Crystal record: In6ScBN8 (P-42m)

This crystal was built from In6GaBN8 (P-42m; itself made from GaAl3N4 by substitution) by replacing Ga by Sc.

PBEsol: plane-wave DFT (VASP), gave the structure
MACE-MPA-0: machine-learned potential, relaxed for itself

Computing times, on virtual CPUs of a shared server
Method | k-points | One run
PBEsol (VASP) | 7×7×3 | 2.8 min on 4 CPUs
MACE-MPA-0 | n/a | under 1 s on 1 CPU
One run is the wall time to compute the 16-atom cell from scratch, at fixed geometry with those k-points, plus any analysis of its bands, orbitals and charges, which differs between methods.

The crystal is tetragonal (P-42m). Its primitive cell in extended XYZ format, in Å:
16
Lattice="4.7762 0 0 0 4.7762 0 0 0 9.6261" pbc="T T T"
B 0 0 0
N 3.6 3.6 3.54
N 1.176 1.176 3.54
N 0.959 3.817 0.909
N 3.817 0.959 0.909
N 3.817 3.817 8.718
N 0.959 0.959 8.718
N 1.176 3.6 6.086
N 3.6 1.176 6.086
Sc 0 0 4.813
In 0 2.388 2.212
In 2.388 0 2.212
In 2.388 2.388 0
In 0 2.388 7.414
In 2.388 0 7.414
In 2.388 2.388 4.813

Sc has 4 N at 2.09 Å; In has 4 N at 2.13 to 2.22 Å; B has 4 N at 1.63 Å.

Property | Method and value
Band gap (eV) | PBEsol gives 0.36
Formation energy (eV/atom) | PBEsol gives −0.258, MACE-MPA-0 gives −0.173
Volume per atom (Å³) | PBEsol gives 13.72, MACE-MPA-0 gives 14.16
Bulk modulus (GPa) | MACE-MPA-0 gives 120
Harmonic-mean electron mass (m_e) | PBEsol gives 0.142

In PBEsol the gap is indirect; the valence edge is mainly N p; the conduction edge is mainly N s and In s.

At 0 K, MACE-MPA-0 finds no imaginary vibration in a supercell of 64 atoms.